Relaxed structures: Rh3Pd

Films of Rh3Pd with (110) faces were cut to different thicknesses. Each has the bulk's composition, and bare surfaces. Indices refer to the conventional cell of the ordered crystal (P4/mmm). On the cubic axes of the simpler crystal in which Rh and Pd aren't told apart, (110) is of the type {100}. The in-plane lattice was held at the bulk's, and all atoms relaxed.

Rh3Pd (P4/mmm), relaxed in r2SCAN:
{"group": "P4/mmm", "cell": {"a": 2.705, "c": 7.661}, "sites": [["Pd", "1b", 0, 0, 0.5], ["Rh", "1a", 0, 0, 0], ["Rh", "2h", 0.5, 0.5, 0.2413]]}

Rh3Pd (P4/mmm), relaxed in PBEsol:
{"group": "P4/mmm", "cell": {"a": 2.689, "c": 7.618}, "sites": [["Pd", "1b", 0, 0, 0.5], ["Rh", "1a", 0, 0, 0], ["Rh", "2h", 0.5, 0.5, 0.2419]]}

The (110) surface of Rh3Pd (P4/mmm), 3.8 Å film, relaxed in r2SCAN:
8
Lattice="7.6615 0 0 0 3.826 0 0 0 14.9" pbc="T T F"
Pd 3.831 1.913 6.47
Rh 1.882 0 6.583
Rh 5.779 0 6.583
Rh 0 1.913 6.598
Rh 0 0 8.302
Rh 1.882 1.913 8.317
Rh 5.779 1.913 8.317
Pd 3.831 0 8.43

The (110) surface of Rh3Pd (P4/mmm), 3.8 Å film, relaxed in PBEsol:
8
Lattice="7.6184 0 0 0 3.8026 0 0 0 14.9" pbc="T T F"
Pd 3.809 1.901 6.486
Rh 1.874 0 6.587
Rh 5.744 0 6.587
Rh 0 1.901 6.594
Rh 0 0 8.306
Rh 1.874 1.901 8.313
Rh 5.744 1.901 8.313
Pd 3.809 0 8.414

The (110) surface of Rh3Pd (P4/mmm), 5.7 Å film, relaxed in r2SCAN:
12
Lattice="7.6615 0 0 0 3.826 0 0 0 16.8001" pbc="T T F"
Pd 3.831 1.913 6.471
Rh 1.847 0 6.579
Rh 5.814 0 6.579
Rh 0 1.913 6.603
Rh 0 0 8.4
Pd 3.831 0 8.4
Rh 1.911 1.913 8.4
Rh 5.75 1.913 8.4
Rh 1.847 0 10.221
Rh 5.814 0 10.221
Rh 0 1.913 10.197
Pd 3.831 1.913 10.329

The (110) surface of Rh3Pd (P4/mmm), 5.7 Å film, relaxed in PBEsol:
12
Lattice="7.6184 0 0 0 3.8026 0 0 0 16.8001" pbc="T T F"
Pd 3.809 1.901 6.492
Rh 1.844 0 6.585
Rh 5.775 0 6.585
Rh 0 1.901 6.608
Rh 0 0 8.4
Pd 3.809 0 8.4
Rh 1.897 1.901 8.4
Rh 5.721 1.901 8.4
Rh 1.844 0 10.216
Rh 5.775 0 10.216
Rh 0 1.901 10.192
Pd 3.809 1.901 10.308

The (110) surface of Rh3Pd (P4/mmm), 7.6 Å film, relaxed in r2SCAN:
16
Lattice="7.6615 0 0 0 3.826 0 0 0 18.7001" pbc="T T F"
Pd 3.831 1.913 6.441
Rh 1.837 0 6.557
Rh 5.824 0 6.557
Rh 0 1.913 6.586
Rh 0 0 8.407
Pd 3.831 0 8.378
Rh 1.877 1.913 8.396
Rh 5.784 1.913 8.396
Rh 1.877 0 10.304
Rh 5.784 0 10.304
Rh 0 1.913 10.293
Pd 3.831 1.913 10.322
Rh 0 0 12.114
Rh 1.837 1.913 12.143
Rh 5.824 1.913 12.143
Pd 3.831 0 12.26

The (110) surface of Rh3Pd (P4/mmm), 7.6 Å film, relaxed in PBEsol:
16
Lattice="7.6184 0 0 0 3.8026 0 0 0 18.7001" pbc="T T F"
Pd 3.809 1.901 6.471
Rh 1.836 0 6.571
Rh 5.782 0 6.571
Rh 0 1.901 6.6
Rh 0 0 8.409
Pd 3.809 0 8.385
Rh 1.868 1.901 8.398
Rh 5.75 1.901 8.398
Rh 1.868 0 10.302
Rh 5.75 0 10.302
Rh 0 1.901 10.291
Pd 3.809 1.901 10.315
Rh 0 0 12.1
Rh 1.836 1.901 12.129
Rh 5.782 1.901 12.129
Pd 3.809 0 12.229
